Relaxed structures: ScTi2VO6

In ScTi2VO6, every V atom was replaced by Al, Mn, Fe or As. Each began in the structure of ScTi2VO6, and the atoms and the lattice relaxed within its symmetry.

ScTi2VO6 (R3), spin-polarized, relaxed in r2SCAN (VASP):
{"group": "R3", "cell": {"a": 5.162, "c": 14.026}, "sites": [["O", "9b", 0.0388, 0.6898, 0.7753], ["O", "9b", 0.0418, 0.3524, 0.2748], ["Sc", "3a", 0, 0, 0.0006], ["Ti", "3a", 0, 0, 0.2053], ["Ti", "3a", 0, 0, 0.7101], ["V", "3a", 0, 0, 0.5095]]}

ScTi2VO6 (R3), spin-polarized, relaxed in PBEsol (VASP) (doubtful):
{"group": "R3", "cell": {"a": 5.091, "c": 13.98}, "sites": [["O", "9b", 0.0144, 0.6972, 0.8917], ["O", "9b", 0.0206, 0.3122, 0.3921], ["Sc", "3a", 0, 0, 0.9984], ["Ti", "3a", 0, 0, 0.2905], ["Ti", "3a", 0, 0, 0.7959], ["V", "3a", 0, 0, 0.4878]]}

ScTi2AlO6 (R3), spin-polarized, relaxed in PBEsol (VASP):
{"group": "R3", "cell": {"a": 5.074, "c": 13.751}, "sites": [["Al", "3a", 0, 0, 0.5085], ["O", "9b", 0.0067, 0.6513, 0.7778], ["O", "9b", 0.0504, 0.3685, 0.2713], ["Sc", "3a", 0, 0, 0.0023], ["Ti", "3a", 0, 0, 0.2066], ["Ti", "3a", 0, 0, 0.7113]]}

ScTi2MnO6 (R3), spin-polarized, relaxed in PBEsol (VASP) (doubtful):
{"group": "R3", "cell": {"a": 5.163, "c": 13.84}, "sites": [["Mn", "3a", 0, 0, 0.4971], ["O", "9b", 0.044, 0.3469, 0.2777], ["O", "9b", 0.0522, 0.7024, 0.7758], ["Sc", "3a", 0, 0, 0.9997], ["Ti", "3a", 0, 0, 0.2096], ["Ti", "3a", 0, 0, 0.7092]]}

ScTi2FeO6 (R3), spin-polarized, relaxed in r2SCAN (VASP):
{"group": "R3", "cell": {"a": 5.167, "c": 13.865}, "sites": [["Fe", "3a", 0, 0, 0.5041], ["O", "9b", 0.0408, 0.3474, 0.2763], ["O", "9b", 0.0433, 0.6948, 0.7754], ["Sc", "3a", 0, 0, 0.0005], ["Ti", "3a", 0, 0, 0.2076], ["Ti", "3a", 0, 0, 0.7086]]}

ScTi2AsO6 (R3), spin-polarized, relaxed in PBEsol (VASP):
{"group": "R3", "cell": {"a": 5.304, "c": 14.092}, "sites": [["As", "3a", 0, 0, 0.518], ["O", "9b", 0.0559, 0.3711, 0.2719], ["O", "9b", 0.0796, 0.7297, 0.7753], ["Sc", "3a", 0, 0, 0.0016], ["Ti", "3a", 0, 0, 0.1998], ["Ti", "3a", 0, 0, 0.7149]]}

ScTi2AlO6 (R3), held on the lattice of ScTi2VO6, spin-polarized, relaxed in PBEsol (VASP):
{"group": "R3", "cell": {"a": 5.091, "c": 13.98}, "sites": [["Al", "3a", 0, 0, 0.4912], ["O", "9b", 0.0154, 0.2988, 0.3956], ["O", "9b", 0.0225, 0.6816, 0.5553], ["Sc", "3a", 0, 0, 0.9969], ["Ti", "3a", 0, 0, 0.2895], ["Ti", "3a", 0, 0, 0.7938]]}
